BaSrZrTiO6 (Pmmm)

This crystal was derived from Ba2ZrTiO6 (P4/mmm; itself made from BaTiO3 by substitution) by replacing 50% of the Ba by Sr in an ordered pattern.

Method
We optimised the atoms and lattice with plane-wave PBEsol in our DFT code, keeping the symmetry. We then ran the hybrid r2SCAN0 (our DFT code) on the result. For comparison we relaxed it with local-orbital PBE+U (SIESTA; U = 3.5 eV on Ti 3d).

Computing times, on virtual CPUs of a shared Intel Xeon (Granite Rapids) server
Method | k-points | One run
PBEsol (our DFT code) | 4×4×6 | 20 s on 1 CPU
PBE+U (SIESTA) | 4×4×6 | not given
rSCAN (VASP) | 4×4×6 | not given
r2SCAN0 (our DFT code) | 2×2×3 | 1.7 min on 1 CPU
One run is the wall time to compute the 10-atom cell from scratch, at fixed geometry with those k-points, plus any analysis of its bands, orbitals and charges, which differs between methods.

A machine-learned potential finds that this structure, once disturbed, distorts and gains at least 11 meV per atom.

Properties
Property | Method and value
Band gap (eV) | PBEsol gives 2.31, r2SCAN0 gives 4.93, PBE+U gives 2.50
Formation energy (eV/atom) | PBEsol gives −3.281
Volume per atom (Å³) | PBEsol gives 13.23, PBE+U gives 13.90
Bulk modulus (GPa) | PBEsol gives 172
Harmonic-mean electron mass (m_e) | PBEsol gives 0.586, PBE+U gives 0.633
Harmonic-mean hole mass (m_e) | PBE+U gives 1.26

In PBEsol the gap is indirect; the valence edge is mainly O p; the conduction edge is mainly Ti d and Zr d.

Experiment
A sample of this composition has been made, with a cell that fits Pm-3m (Rout, 2006).

Stability
At 0 K, PBEsol finds it unstable, with imaginary vibration at the zone centre (down to 277i cm⁻¹).

Structure
data_BaSrZrTiO6
_symmetry_space_group_name_H-M 'Pmmm'
_symmetry_Int_Tables_number 47
_cell_length_a 4.067
_cell_length_b 5.702
_cell_length_c 5.707
_cell_angle_alpha 90
_cell_angle_beta 90
_cell_angle_gamma 90
loop_
_atom_site_label
_atom_site_fract_x
_atom_site_fract_y
_atom_site_fract_z
O1 0 0.245 0.239
O2 0.5 0 0
O3 0.5 0.5 0.5
Ti1 0 0 0
Zr1 0 0.5 0.5
Sr1 0.5 0.5 0
Ba1 0.5 0 0.5